Relaxed structures: Cs2ZrO3

One point defect at a time was put into Cs2ZrO3: O vacancy (3-fold site); O interstitial; H interstitial. The perfect cell has 36 atoms. Its lattice was held, and the atoms relaxed.

A neutral O vacancy (3-fold site) in Cs2ZrO3 (Cmcm), 36-atom cell, relaxed in r2SCAN:
35
Lattice="-5.6784 3.8603 -5.9551 5.6784 3.8603 -5.9551 0 -7.7206 -5.9551" pbc="T T T"
Cs -1.86 -1.101 -13.481
Cs 1.86 -1.101 -13.481
O 0 1.309 -13.364
Zr 0 3.225 -13.394
O -1.333 3.876 -11.909
O 1.333 3.876 -11.909
Zr 0 -3.404 -10.431
Cs -3.813 -2.696 -10.448
Cs 3.813 -2.696 -10.448
Cs -1.889 1.171 -10.417
Cs 1.889 1.171 -10.417
Zr 0 4.516 -10.422
O 0 6.43 -10.411
O -1.335 -3.878 -8.93
O 1.335 -3.878 -8.93
O -4.344 0.009 -8.927
O 4.344 0.009 -8.927
O -1.335 3.862 -8.939
O 1.335 3.862 -8.939
O 0 1.279 -7.549
Zr 0 3.194 -7.47
O 0 -6.414 -7.384
Zr 0 -4.5 -7.425
Cs -1.869 -1.112 -7.398
Cs 1.869 -1.112 -7.398
Cs -3.827 2.735 -7.413
Cs 3.827 2.735 -7.413
O -1.337 3.81 -5.965
O 1.337 3.81 -5.965
O -1.335 -3.84 -5.95
O 1.335 -3.84 -5.95
Zr 0 -3.206 -4.457
O 0 -1.291 -4.454
Cs -1.855 1.09 -4.442
Cs 1.855 1.09 -4.442

A neutral O vacancy (3-fold site) in Cs2ZrO3 (Cmcm), 36-atom cell, relaxed in PBEsol:
35
Lattice="-5.6097 3.8084 -5.9102 5.6097 3.8084 -5.9102 0 -7.6169 -5.9102" pbc="T T T"
Cs -1.829 -1.079 -13.386
Cs 1.829 -1.079 -13.386
Zr 0 3.175 -13.289
O 0 1.262 -13.244
O -1.331 3.829 -11.819
O 1.331 3.829 -11.819
Zr 0 -3.354 -10.354
Cs -3.767 -2.657 -10.376
Cs 3.767 -2.657 -10.376
Cs -1.86 1.148 -10.34
Cs 1.86 1.148 -10.34
Zr 0 4.465 -10.342
O 0 6.376 -10.322
O -1.332 -3.817 -8.865
O 1.332 -3.817 -8.865
O -4.277 0.006 -8.859
O 4.277 0.006 -8.859
O -1.333 3.81 -8.87
O 1.333 3.81 -8.87
O 0 1.23 -7.507
Zr 0 -4.445 -7.371
Cs -3.784 2.7 -7.359
Cs 3.784 2.7 -7.359
Zr 0 3.141 -7.416
O 0 -6.356 -7.329
Cs -1.842 -1.091 -7.337
Cs 1.842 -1.091 -7.337
O -1.333 -3.788 -5.906
O 1.333 -3.788 -5.906
O -1.335 3.761 -5.92
O 1.335 3.761 -5.92
Zr 0 -3.158 -4.423
O 0 -1.246 -4.42
Cs -1.827 1.07 -4.403
Cs 1.827 1.07 -4.403

A neutral O vacancy (3-fold site) in Cs2ZrO3 (Cmcm), 36-atom cell, relaxed in r2SCAN+D3(BJ):
35
Lattice="-5.6431 3.8413 -5.9334 5.6431 3.8413 -5.9334 0 -7.6826 -5.9334" pbc="T T T"
Cs -1.849 -1.098 -13.428
Cs 1.849 -1.098 -13.428
O 0 1.288 -13.308
Zr 0 3.202 -13.344
O -1.333 3.856 -11.866
O 1.333 3.856 -11.866
Zr 0 -3.37 -10.393
Cs -3.789 -2.687 -10.41
Cs 3.789 -2.687 -10.41
Cs -1.871 1.154 -10.379
Cs 1.871 1.154 -10.379
Zr 0 4.498 -10.385
O 0 6.41 -10.373
O -1.334 -3.848 -8.897
O 1.334 -3.848 -8.897
O -4.309 0.005 -8.894
O 4.309 0.005 -8.894
O -1.335 3.842 -8.906
O 1.335 3.842 -8.906
O 0 1.263 -7.512
O 0 -6.393 -7.369
Zr 0 -4.48 -7.401
Cs -1.858 -1.107 -7.368
Cs 1.858 -1.107 -7.368
Cs -3.803 2.722 -7.393
Cs 3.803 2.722 -7.393
Zr 0 3.177 -7.441
O -1.334 -3.823 -5.928
O 1.334 -3.823 -5.928
O -1.337 3.802 -5.944
O 1.337 3.802 -5.944
Zr 0 -3.189 -4.44
O 0 -1.275 -4.436
Cs -1.842 1.089 -4.428
Cs 1.842 1.089 -4.428

A neutral O interstitial in Cs2ZrO3 (Cmcm), 36-atom cell, relaxed in r2SCAN:
37
Lattice="-5.6784 3.8603 -5.9551 5.6784 3.8603 -5.9551 0 -7.7206 -5.9551" pbc="T T T"
O 0.556 1.308 -13.946
Cs -1.827 -1.21 -13.398
Cs 1.976 -1.244 -13.437
Zr 0.046 3.286 -13.416
O -0.443 1.318 -12.84
O 1.381 3.865 -11.951
O -1.273 4.036 -11.96
Cs -3.697 -2.714 -10.458
Cs 1.87 1.081 -10.479
Zr 0.083 -3.257 -10.435
Cs 3.941 -2.784 -10.41
O 0.062 -1.346 -10.411
Cs -1.838 1.131 -10.354
Zr 0.068 4.525 -10.433
O 0.169 6.431 -10.372
O -1.253 -3.912 -8.955
O 1.399 3.801 -8.971
O -1.269 3.879 -8.954
O 1.415 -3.892 -8.942
O 4.394 -0.002 -8.939
O -4.314 0.162 -8.919
Zr 0.072 -4.525 -7.452
Cs -1.812 -1.178 -7.464
Cs 1.919 -1.144 -7.466
O 0.012 1.278 -7.479
Cs 3.876 2.767 -7.515
Zr 0.062 3.19 -7.472
O 0.1 -6.439 -7.43
Cs -3.761 2.765 -7.431
O -1.283 -3.908 -5.97
O 1.384 -3.84 -5.959
O -1.259 3.839 -5.977
O 1.408 3.809 -5.98
O -0.031 -1.283 -4.564
Zr 0.035 -3.194 -4.497
Cs -1.809 1.124 -4.545
Cs 1.901 1.102 -4.503

A neutral O interstitial in Cs2ZrO3 (Cmcm), 36-atom cell, relaxed in PBEsol:
37
Lattice="-5.6097 3.8084 -5.9102 5.6097 3.8084 -5.9102 0 -7.6169 -5.9102" pbc="T T T"
O 0.545 1.271 -13.853
Cs -1.81 -1.2 -13.299
Cs 1.952 -1.232 -13.338
Zr 0.046 3.239 -13.315
O -0.424 1.278 -12.73
O 1.379 3.827 -11.863
O -1.275 3.98 -11.867
Zr 0.082 -3.207 -10.354
Cs -3.662 -2.68 -10.374
Cs 1.849 1.066 -10.4
Zr 0.064 4.472 -10.353
Cs 3.894 -2.748 -10.334
O 0.064 -1.298 -10.322
Cs -1.805 1.109 -10.283
O 0.16 6.376 -10.286
O -1.253 -3.862 -8.887
O 1.412 -3.843 -8.875
O 4.327 0.011 -8.871
O -4.244 0.161 -8.856
O 1.396 3.747 -8.905
O -1.269 3.824 -8.885
Cs 3.835 2.735 -7.459
O 0.098 -6.384 -7.367
Zr 0.07 -4.472 -7.395
Cs -1.787 -1.158 -7.412
Cs 1.888 -1.124 -7.411
O 0.009 1.23 -7.42
Cs -3.714 2.73 -7.375
Zr 0.061 3.139 -7.415
O -1.282 -3.856 -5.924
O 1.383 -3.787 -5.917
O -1.258 3.79 -5.931
O 1.405 3.758 -5.934
Zr 0.037 -3.141 -4.465
O -0.027 -1.233 -4.537
Cs -1.785 1.107 -4.516
Cs 1.873 1.082 -4.47

A neutral O interstitial in Cs2ZrO3 (Cmcm), 36-atom cell, relaxed in r2SCAN+D3(BJ):
37
Lattice="-5.6431 3.8413 -5.9334 5.6431 3.8413 -5.9334 0 -7.6826 -5.9334" pbc="T T T"
O 0.545 1.289 -13.908
Cs -1.816 -1.203 -13.354
Cs 1.961 -1.234 -13.384
Zr 0.045 3.263 -13.367
O -0.432 1.297 -12.785
O 1.38 3.847 -11.909
O -1.274 4.008 -11.915
Zr 0.082 -3.235 -10.397
Cs 3.912 -2.768 -10.374
Cs -3.675 -2.699 -10.426
O 0.06 -1.325 -10.374
Cs 1.863 1.077 -10.436
Zr 0.066 4.506 -10.396
Cs -1.826 1.125 -10.317
O 0.162 6.411 -10.34
O -1.254 -3.89 -8.922
O 1.414 -3.87 -8.91
O 4.358 0.001 -8.905
O -4.279 0.155 -8.888
O 1.399 3.784 -8.939
O -1.268 3.857 -8.921
O 0.016 1.259 -7.451
Cs 3.855 2.754 -7.483
O 0.098 -6.417 -7.405
Zr 0.071 -4.505 -7.425
Cs -1.802 -1.169 -7.44
Cs 1.906 -1.136 -7.436
Cs -3.736 2.75 -7.405
Zr 0.064 3.169 -7.445
O -1.258 3.82 -5.955
O 1.407 3.792 -5.957
O -1.283 -3.887 -5.948
O 1.384 -3.82 -5.938
Zr 0.036 -3.174 -4.48
O -0.025 -1.264 -4.543
Cs -1.8 1.119 -4.525
Cs 1.888 1.096 -4.484

A neutral H interstitial in Cs2ZrO3 (Cmcm), 36-atom cell, relaxed in r2SCAN:
37
Lattice="-5.6784 3.8603 -5.9551 5.6784 3.8603 -5.9551 0 -7.7206 -5.9551" pbc="T T T"
Cs -1.962 -1.263 -13.416
Cs 1.962 -1.263 -13.416
O 0 1.26 -13.444
Zr 0 3.342 -13.414
H 0 0.728 -12.63
O -1.333 3.886 -11.942
O 1.333 3.886 -11.942
O 0 -1.246 -10.657
Zr 0 -3.166 -10.482
Cs -3.815 -2.746 -10.41
Cs 3.815 -2.746 -10.41
Zr 0 4.534 -10.419
O 0 6.447 -10.396
Cs -1.906 1.132 -10.322
Cs 1.906 1.132 -10.322
O -1.333 -3.772 -8.965
O 1.333 -3.772 -8.965
O -1.339 3.862 -8.958
O 1.339 3.862 -8.958
O -4.35 0.039 -8.925
O 4.35 0.039 -8.925
O 0 -6.374 -7.553
Zr 0 -4.461 -7.492
O 0 1.282 -7.506
Cs -3.839 2.805 -7.453
Cs 3.839 2.805 -7.453
Zr 0 3.195 -7.473
Cs -1.85 -1.13 -7.395
Cs 1.85 -1.13 -7.395
O -1.339 -3.855 -5.971
O 1.339 -3.855 -5.971
O -1.339 3.844 -5.981
O 1.339 3.844 -5.981
O 0 -1.285 -4.557
Zr 0 -3.195 -4.51
Cs -1.839 1.161 -4.505
Cs 1.839 1.161 -4.505

A neutral H interstitial in Cs2ZrO3 (Cmcm), 36-atom cell, relaxed in PBEsol:
37
Lattice="-5.6097 3.8084 -5.9102 5.6097 3.8084 -5.9102 0 -7.6169 -5.9102" pbc="T T T"
Cs -1.946 -1.23 -13.365
Cs 1.946 -1.23 -13.365
Zr 0 3.198 -13.272
O 0 1.151 -13.057
H 0 0.514 -12.298
O -1.329 3.85 -11.855
O 1.329 3.85 -11.855
O 0 -1.128 -10.812
Zr 0 -3.04 -10.457
Cs -3.759 -2.706 -10.391
Cs 3.759 -2.706 -10.391
Zr 0 4.49 -10.345
O 0 6.402 -10.314
Cs -1.898 1.117 -10.237
Cs 1.898 1.117 -10.237
O -1.326 -3.613 -8.925
O 1.326 -3.613 -8.925
O -1.338 3.809 -8.899
O 1.338 3.809 -8.899
O -4.288 -0.067 -8.845
O 4.288 -0.067 -8.845
O 0 -6.256 -7.601
Zr 0 -4.347 -7.472
O 0 1.235 -7.443
Cs -3.808 2.746 -7.432
Cs 3.808 2.746 -7.432
Zr 0 3.148 -7.425
Cs -1.839 -1.097 -7.294
Cs 1.839 -1.097 -7.294
O -1.335 -3.797 -5.935
O 1.335 -3.797 -5.935
O -1.336 3.805 -5.948
O 1.336 3.805 -5.948
Cs -1.8 1.172 -4.458
Cs 1.8 1.172 -4.458
Zr 0 -3.195 -4.45
O 0 -1.286 -4.422

A neutral H interstitial in Cs2ZrO3 (Cmcm), 36-atom cell, relaxed in r2SCAN+D3(BJ):
37
Lattice="-5.6431 3.8413 -5.9334 5.6431 3.8413 -5.9334 0 -7.6826 -5.9334" pbc="T T T"
Cs -1.95 -1.249 -13.381
Cs 1.95 -1.249 -13.381
Zr 0 3.307 -13.358
O 0 1.228 -13.325
H 0 0.677 -12.525
O -1.334 3.865 -11.896
O 1.334 3.865 -11.896
O 0 -1.213 -10.667
Zr 0 -3.131 -10.455
Cs -3.789 -2.728 -10.389
Cs 3.789 -2.728 -10.389
Zr 0 4.516 -10.382
O 0 6.429 -10.354
Cs -1.896 1.127 -10.291
Cs 1.896 1.127 -10.291
O -1.332 -3.732 -8.938
O 1.332 -3.732 -8.938
O -4.315 0.014 -8.892
O 4.315 0.014 -8.892
O -1.338 3.841 -8.927
O 1.338 3.841 -8.927
O 0 -6.342 -7.537
Zr 0 -4.43 -7.47
O 0 1.261 -7.478
Cs -1.844 -1.118 -7.367
Cs 1.844 -1.118 -7.367
Cs -3.82 2.787 -7.434
Cs 3.82 2.787 -7.434
Zr 0 3.174 -7.446
O -1.339 -3.831 -5.951
O 1.339 -3.831 -5.951
O -1.338 3.826 -5.963
O 1.338 3.826 -5.963
Zr 0 -3.181 -4.487
O 0 -1.272 -4.512
Cs -1.827 1.158 -4.485
Cs 1.827 1.158 -4.485
